Orthorhombic LaV2GeSi from first principles

The starting structure is that of LaRe2Si2 (Imma), with Re replaced by V, and the Si on one of its sites replaced by Ge.

Method
VASP relaxed the atoms and the lattice in PBE, with PBE PAW potentials (Si, V_pv, Ge_d, La), a 520 eV cutoff, Gaussian smearing of 0.1 eV and 6×6×6 k-points along the computed cell's own vectors. The spins are collinear and spin–orbit coupling is left out, so no moment has an orbital part. An atom's moment is the part within a sphere round it, so the atoms' moments needn't add up to the cell's.

Computing times, on virtual CPUs of a shared server
Method | k-points | Work | Runs | Total CPU time
PBE (VASP) | 6×6×6 | 1 cell of 10 atoms, relaxed | 7 | 5.3 h
A total includes any relaxation, mostly from another method's geometry, and further runs for band edges, spin states, other properties or references, whose cells and meshes can differ.

The PBE formation energy is against the pure elements, each relaxed by the same method, and has no fitted corrections. In a test on known compounds, such values lay typically 0.05 eV per atom from measured enthalpies, and over 0.18 in one case of ten. It doesn't show whether the crystal is stable against other compounds.

Structure
The crystal is orthorhombic, Imma (No. 74), with a = 4.239 Å, b = 4.347 Å, c = 20.848 Å. These and the sites are of the conventional cell, and the computed one has 10 atoms.

Element | Site | Position | Spin moment in PBE (μB)
Si | 4e | 0, 1/4, 0.2771 | 0.00
V | 4e | 0, 1/4, 0.5307 | 0.00
V | 4e | 0, 1/4, 0.0274 | 0.00
Ge | 4e | 0, 1/4, 0.3986 | 0.00
La | 4e | 0, 3/4, 0.1635 | 0.00

Results
Net spin moment of the 10-atom cell: PBE gives 0.00 μB
Formation energy: PBE gives −0.365 eV/atom
Volume: PBE gives 19.21 Å³ per atom

In PBE the state given has no atom with a moment of 0.1 μB or more, and no gap or one of under 0.1 eV. Its spins started with sizes of 2.5 μB on V. The crystal was first relaxed from a start with parallel spins, and two other patterns of signs were then tried at that geometry. Both ended with much the same moments as the first. An order that wasn't tried may lie lower. The relaxation kept the symmetry of the atoms and their starting spins. Any distortions of under 0.02 Å were then averaged out.